In2Al3P4Sb (Cm)

The starting structure is that of AlP (F-43m), with 2/5 of the Al replaced by In and 1/5 of the P replaced by Sb in one ordered arrangement.

We optimised the atoms and lattice with plane-wave HSE06 in our DFT code, keeping the symmetry. We then ran r2SCAN+SOC (our DFT code) on the result. For comparison we relaxed it with r2SCAN (our DFT code).

Computing times, on virtual CPUs of a shared AMD EPYC server
Method | k-points | One run
HSE06 (our DFT code) | 6×6×6 | 1.7 min on 6 CPUs
HSE06 (VASP) | 4×4×4 | not given
r2SCAN (our DFT code) | 6×6×6 | 3.2 min on 1 CPU
mBEEF (VASP) | 6×6×6 | not given
r2SCAN+SOC (our DFT code) | 6×6×6 | 3.3 min on 2 CPUs
HISS (our DFT code) | 4×4×4 | 2.2 min on 2 CPUs
One run is the wall time to compute the 10-atom cell from scratch, at fixed geometry with those k-points, plus any analysis of its bands, orbitals and charges, which differs between methods. Semilocal runs correct the energies, forces and stresses of HSE06 (VASP) and HISS (our DFT code) for a coarse k-mesh, and a single run's time leaves them out.

The formation energy's elemental references include orthorhombic P.

data_In2Al3P4Sb
_symmetry_space_group_name_H-M 'Cm'
_symmetry_Int_Tables_number 8
_cell_length_a 13.43
_cell_length_b 4.089
_cell_length_c 9.978
_cell_angle_alpha 90
_cell_angle_beta 119.07
_cell_angle_gamma 90
loop_
_atom_site_label
_atom_site_fract_x
_atom_site_fract_y
_atom_site_fract_z
Al1 0.9979 0 0.0029
Al2 0.2042 0 0.8065
Al3 0.7787 0 0.1626
P1 0.7993 0 0.938
P2 0.0174 0 0.7786
P3 0.2035 0 0.5686
P4 0.5919 0 0.1322
In1 0.409 0 0.6257
In2 0.6119 0 0.4015
Sb1 0.386 0 0.3334

In has 3 P at 2.53 to 2.57 and 1 Sb at 2.77 to 2.78 Å.

At 0 K, PBEsol in our DFT code finds no imaginary vibration at the zone centre.

Property | HSE06 | r2SCAN | r2SCAN+SOC
Band gap (eV) | 1.77 | 1.45 | 1.42
Formation energy (eV/atom) | −0.478 | −0.496 | n/a
Volume per atom (Å³) | 23.95 | 24.01 | n/a
Harmonic-mean electron mass (m_e) | n/a | 0.336 | 0.335

In HSE06 the gap is indirect; the valence edge is mainly Sb p and P p. PBEsol in our DFT code disagrees on the formation energy, giving −0.336 eV/atom.